Relaxed structures: Ti2Nb3N5

Films of Ti2Nb3N5 with (010) faces were cut to different thicknesses. Each has the bulk's composition, and bare surfaces. The in-plane lattice was held at the bulk's, and all atoms relaxed.

The (010) surface of Ti2Nb3N5 (C2/m), 4.3 Å film, relaxed in r2SCAN:
20
Lattice="6.8823 -0.0217 0 -0.0829 6.8822 0 0 0 15.1547" pbc="T T F"
N 2.114 0.64 6.333
N 4.685 6.22 6.333
N 3.4 3.43 6.431
N 6.106 2.072 6.508
N 0.694 4.789 6.508
Nb 0 0 6.636
Ti 4.152 1.287 6.6
Nb 1.363 2.65 6.637
Nb 5.436 4.211 6.637
Ti 2.647 5.573 6.6
Nb 2.036 0.78 8.518
Nb 3.4 3.43 8.518
Nb 4.763 6.08 8.518
N 4.176 1.337 8.646
Ti 6.13 2.121 8.555
Ti 0.67 4.739 8.555
N 2.623 5.523 8.646
N 0 0 8.724
N 1.286 2.79 8.822
N 5.514 4.07 8.822

The (010) surface of Ti2Nb3N5 (C2/m), 4.3 Å film, relaxed in PBEsol:
20
Lattice="6.8307 0.0003 0 -0.0604 6.8192 0 0 0 15.1547" pbc="T T F"
N 2.093 0.661 6.375
N 6.077 2.054 6.445
N 3.385 3.41 6.425
N 0.693 4.765 6.445
N 4.677 6.158 6.375
Nb 0 0 6.631
Ti 4.117 1.31 6.619
Nb 1.344 2.689 6.631
Nb 5.426 4.131 6.631
Ti 2.653 5.509 6.619
Nb 2.041 0.721 8.523
Ti 6.099 2.1 8.536
Nb 3.385 3.41 8.524
Ti 0.672 4.72 8.536
Nb 4.729 6.099 8.523
N 0 0 8.73
N 4.139 1.356 8.71
N 2.632 5.464 8.71
N 1.292 2.748 8.78
N 5.478 4.071 8.78

The (010) surface of Ti2Nb3N5 (C2/m), 6.5 Å film, relaxed in r2SCAN:
30
Lattice="6.8823 -0.0217 0 -0.0829 6.8822 0 0 0 17.3094" pbc="T T F"
N 2.101 0.645 6.371
N 6.128 2.055 6.445
N 3.4 3.43 6.352
N 0.671 4.805 6.445
N 4.699 6.216 6.371
Nb 0 0 6.644
Nb 1.363 2.703 6.648
Nb 5.436 4.157 6.648
Ti 4.095 1.381 6.65
Ti 2.704 5.48 6.65
N 0 0 8.655
Nb 2.067 0.795 8.655
N 4.208 1.317 8.655
Ti 6.23 1.972 8.655
N 1.243 2.901 8.655
Nb 3.4 3.43 8.655
N 5.556 3.959 8.655
Ti 0.569 4.889 8.655
N 2.591 5.544 8.655
Nb 4.733 6.065 8.655
Nb 0 0 10.665
Ti 4.095 1.381 10.659
Nb 1.363 2.703 10.662
Nb 5.436 4.157 10.662
Ti 2.704 5.48 10.659
N 2.101 0.645 10.939
N 6.128 2.055 10.865
N 0.671 4.805 10.865
N 4.699 6.216 10.939
N 3.4 3.43 10.957

The (010) surface of Ti2Nb3N5 (C2/m), 6.5 Å film, relaxed in PBEsol:
30
Lattice="6.8307 0.0003 0 -0.0604 6.8192 0 0 0 17.3094" pbc="T T F"
N 2.084 0.658 6.384
N 6.089 2.042 6.436
N 3.385 3.41 6.377
N 0.681 4.777 6.436
N 4.686 6.162 6.384
Nb 0 0 6.647
Nb 1.342 2.712 6.647
Nb 5.429 4.107 6.647
Ti 4.08 1.368 6.654
Ti 2.69 5.452 6.654
N 0 0 8.655
Nb 2.071 0.741 8.655
N 4.162 1.347 8.655
Ti 6.145 1.995 8.655
N 1.264 2.825 8.655
Nb 3.385 3.41 8.655
N 5.506 3.995 8.655
Ti 0.625 4.824 8.655
N 2.608 5.473 8.655
Nb 4.7 6.078 8.655
Nb 0 0 10.662
Ti 4.08 1.368 10.656
Nb 1.342 2.712 10.662
Nb 5.429 4.107 10.662
Ti 2.69 5.452 10.656
N 2.084 0.658 10.926
N 6.089 2.042 10.873
N 3.385 3.41 10.932
N 0.681 4.777 10.873
N 4.686 6.162 10.926
